Orthorhombic Ag2Mn2Ge2O7 from first principles

The starting structure is that of Na2Zn2Si2O7 (Ama2), with Zn replaced by Mn, Na replaced by Ag, and Si replaced by Ge.

Method
VASP relaxed the atoms and the lattice in PBE+U, with PBE PAW potentials (O, Mn_pv, Ge_d, Ag), a 520 eV cutoff, Gaussian smearing of 0.05 eV, U = 3.9 eV on Mn d and 2×5×5 k-points along the computed cell's own vectors. r2SCAN was run once at that geometry, with no U, from the same starting spins. The spins are collinear and spin–orbit coupling is left out, so no moment has an orbital part. An atom's moment is the part within a sphere round it, so the atoms' moments needn't add up to the cell's. In a test, such moments on V to Ni lay typically 0.2 to 0.4 μB from measured ordered moments. In a test, a search of spin orders like the one below ended with antiparallel spins for three in four known antiferromagnets, and with parallel ones for seven in eight ferromagnets.

Computing times, on virtual CPUs of a shared Intel Xeon server
Method | k-points | Work | Runs | Total CPU time
PBE+U (VASP) | 2×5×5 | 1 cell of 26 atoms, relaxed | 6 | 4.3 h
r2SCAN (VASP) | 2×5×5 | 1 cell of 26 atoms, fixed geometry | 1 | 81 min
A total includes any relaxation, mostly from another method's geometry, and further runs for band edges, spin states, other properties or references, whose cells and meshes can differ.

The PBE+U formation energy is against the pure elements, each relaxed by the same method but with no U on Mn. It includes the fitted corrections of Wang et al. (2021) that the Materials Project uses: −0.687 eV for each O and −1.668 eV for each Mn. In a test on known compounds, such values lay typically 0.05 eV per atom from measured enthalpies, and over 0.18 in one case of ten. It doesn't show whether the crystal is stable against other compounds.

Structure
The crystal is orthorhombic (Ama2). Its 26-atom cell in fractional coordinates:
a, b, c = 14.479, 5.669, 5.669 Å; α, β, γ = 123.57°, 90°, 90°
O 0.3683 0.7361 0.6489
O 0.6317 0.6489 0.7361
O 0.1317 0.7361 0.6489
O 0.8683 0.6489 0.7361
O 0.4413 0.4551 0.9086
O 0.5587 0.9086 0.4551
O 0.0587 0.4551 0.9086
O 0.9413 0.9086 0.4551
O 0.372 0.112 0.3275
O 0.628 0.3275 0.112
O 0.128 0.112 0.3275
O 0.872 0.3275 0.112
O 0.75 0.8186 0.4303
O 0.25 0.4303 0.8186
Mn 0.4201 0.7672 0.3351
Mn 0.5799 0.3351 0.7672
Mn 0.0799 0.7672 0.3351
Mn 0.9201 0.3351 0.7672
Ge 0.3592 0.434 0.6631
Ge 0.6408 0.6631 0.434
Ge 0.1408 0.434 0.6631
Ge 0.8592 0.6631 0.434
Ag 0.25 0.0689 0.9888
Ag 0.75 0.9888 0.0689
Ag 0.5 0.033 0.033
Ag 0 0.033 0.033

Spin moments in μB, in the same order of atoms:
PBE+U: 0.01 −0.01 −0.01 0.01 0.00 0.00 0.00 0.00 0.02 −0.02 −0.02 0.02 0.00 0.00 4.58 −4.58 −4.58 4.58 0.02 −0.02 −0.02 0.02 0.00 0.00 0.00 0.00
r2SCAN: 0.03 −0.03 −0.03 0.03 0.00 0.00 0.00 0.00 0.04 −0.04 −0.04 0.04 0.00 0.00 4.47 −4.47 −4.47 4.47 0.02 −0.02 −0.02 0.02 0.00 0.00 0.00 0.00

Results
Net spin moment of the 26-atom cell: PBE+U gives 0.00 μB, r2SCAN gives 0.00 μB
Formation energy: PBE+U gives −1.648 eV/atom
Volume: PBE+U gives 14.91 Å³ per atom

In PBE+U the state given has antiparallel spins that cancel, and a gap at the computed k-points. Its spins started with sizes of 5 μB on Mn. The crystal was first relaxed from a start with parallel spins, and two other patterns of signs were then tried at that geometry. The lower lay 10 meV per atom of Mn below the first state, so it was relaxed in its turn and is the one given. The first had parallel spins, with a net moment of 20.00 μB for this cell. An order that wasn't tried may lie lower. The relaxation kept the symmetry of the atoms and their starting spins. Any distortions of under 0.02 Å were then averaged out.